Computed properties of MnNiS4 (Imma)

The starting structure is a calculated one from the Alexandria database (agm003745162).

Method
Our DFT code relaxed the cell in r2SCAN, with our DFT code's soft PAW datasets, plane waves to 500 eV, Gaussian smearing of 0.1 eV. A copy was also relaxed with PBEsol (our DFT code).

Computing times, on virtual CPUs of a shared AMD EPYC server
Method | k-points | One run
r2SCAN (our DFT code) | 6×6×6 | 2.8 min on 1 CPU
r2SCAN (VASP) | 6×6×6 | not given
PBEsol (our DFT code) | 6×6×6 | 74 s on 1 CPU
r2SCAN+rVV10 (our DFT code) | 6×6×6 | 67 s on 2 CPUs
HSE06 (our DFT code) | 6×6×6 | 65 s on 16 CPUs
HISS (our DFT code) | 6×6×6 | 77 s on 16 CPUs
PBEsol+DMFT (w2dynamics) | 6×6×6 | not given
One run is the wall time to compute the 12-atom cell from scratch, at fixed geometry with those k-points, plus any analysis of its bands, orbitals and charges, which differs between methods. DMFT's k-points and times are for primitive cells, which can have fewer atoms, and one run covers its bands and all the iterations of its loop.

r2SCAN tends to overstate a metal's moments. The formation energy's elemental references include antiferromagnetic fcc Mn and the S8 molecule. The density of states is a broadened average over interpolated bands, and can be 20% or more from the value at the Fermi level itself. Bulk MnNiS4 was computed with parallel spins. At its relaxed geometry under PBEsol, the lower of two antiparallel starts ends about 25 meV per magnetic atom lower, so the moment, gap and stability given are not the ground state's. That test may not hold for r2SCAN, which finds much larger moments.

Properties
Property | r2SCAN | PBEsol
Formation energy (eV/atom) | −0.551 | −0.438
Bulk modulus (GPa) | n/a | 46
Density of states within 0.4 eV of E_F (states/eV per atom) | 0.26 | 0.45
Shear modulus (GPa) | n/a | 19

The hybrid HISS in our DFT code disagrees on the density of states within 0.4 eV of E_F, giving 0.09 states/eV per atom. The hybrid HSE06 in our DFT code disagrees on the density of states within 0.4 eV of E_F, giving 0.09 states/eV per atom.

Stability
At 0 K, PBEsol finds no imaginary vibration at the zone centre.

Structure
The crystal is orthorhombic (Imma). Its primitive cell in POSCAR format:
MnNiS4
1.0
-3.3537 3.3768 4.7339
3.3537 -3.3768 4.7339
3.3537 3.3768 -4.7339
S Mn Ni
8 2 2
Direct
0.7515 0.2408 0.5107
0.2485 0.7592 0.4893
0.2301 0.2408 0.9893
0.7699 0.7592 0.0107
0.755 0.2307 0.9757
0.245 0.7693 0.0243
0.755 0.7793 0.5243
0.245 0.2207 0.4757
0 0.5 0
0 0 0.5
0.5 0 0.5
0 0 0